Relaxed structures: LiTaO3

The amount of N in LiTaO3 was varied, by putting it in place of one O atom in cells of 40 and 10 atoms. In each cell the atoms and the lattice relaxed.

N substituting for O in LiTaO3 (R3c), 4.17% N, spin-polarized, relaxed in PBEsol (VASP):
40
Lattice="5.155 -2.9763 4.6072 0.0018 5.9621 4.6114 -5.1374 -2.9682 4.5928" pbc="T T T"
O 0.936 -1.728 3.233
O -1.938 0.072 3.265
O 1.013 1.657 3.26
Li -0.011 -0.007 3.891
O -3.488 -3.205 5.545
O -0.672 -1.399 5.503
O 1.566 0.148 5.539
O 1.642 -3.131 5.618
O 4.533 -1.441 5.571
O -3.571 0.187 5.563
O -0.926 1.303 5.566
O 1.937 3.005 5.576
O -1.023 4.66 5.559
Li -2.578 -1.491 6.165
Li 2.605 -1.474 6.229
Li -0.038 3.016 6.165
Ta 2.584 -4.439 6.902
Ta -5.125 0.015 6.886
Ta -0.002 -0.046 6.853
O -1.93 -2.936 7.844
O 0.93 -4.666 7.864
O 1.007 -1.315 7.88
O -1.633 -0.221 7.865
O 3.519 -0.213 7.867
O -4.499 1.549 7.858
N 0.671 1.544 7.869
O -1.58 3.199 7.884
O 3.603 3.153 7.866
Li 0.011 -2.971 8.518
Li -2.538 1.512 8.464
Li 2.636 1.486 8.533
Ta 0.026 -5.934 9.183
Ta -2.562 -1.485 9.184
Ta 2.591 -1.461 9.203
Ta 0.037 2.982 9.197
O -0.981 1.651 10.146
O -0.918 -1.708 10.157
O 1.947 0.083 10.163
Li 0.023 -0.003 10.803
Ta -2.544 1.491 11.48

N substituting for O in LiTaO3 (R3c), 16.7% N, spin-polarized, relaxed in PBEsol (VASP):
10
Lattice="2.5899 -4.5025 -0.0265 -5.1697 0.0057 -0.0035 -0.0065 2.9706 -4.6145" pbc="T T T"
O -3.25 0.075 -3.735
O -1.017 1.66 -3.65
O -0.941 -1.692 -3.623
Li 0.002 0.01 -3.098
Ta -2.59 1.436 -2.353
O -1.66 -3.28 -1.399
N 0.6 -1.48 -1.319
O -1.595 0.193 -1.309
Li -2.516 -1.538 -0.726
Ta -5.136 0.003 -0.008
